Relaxed structures: WMoSe2Te2

In WMoSe2Te2, every W atom was replaced by Ti, V or Nb. Each began in the structure of WMoSe2Te2, and the atoms and the lattice relaxed within its symmetry.

NbMoSe2Te2 (P3m1), relaxed in rev-vdW-DF2 (VASP):
{"group": "P3m1", "cell": {"a": 3.492, "c": 13.363}, "sites": [["Mo", "1b", "1/3", "2/3", 0.2447], ["Nb", "1c", "2/3", "1/3", 0.7411], ["Se", "1b", "1/3", "2/3", 0.6191], ["Se", "1c", "2/3", "1/3", 0.1258], ["Te", "1b", "1/3", "2/3", 0.8862], ["Te", "1c", "2/3", "1/3", 0.3831]]}

VMoSe2Te2 (P3m1), held on the lattice of WMoSe2Te2, spin-polarized, relaxed in rev-vdW-DF2 (VASP):
{"group": "P3m1", "cell": {"a": 3.418, "c": 13.539}, "sites": [["Mo", "1b", "1/3", "2/3", 0.2461], ["Se", "1b", "1/3", "2/3", 0.6281], ["Se", "1c", "2/3", "1/3", 0.1262], ["Te", "1b", "1/3", "2/3", 0.876], ["Te", "1c", "2/3", "1/3", 0.3847], ["V", "1c", "2/3", "1/3", 0.7389]]}
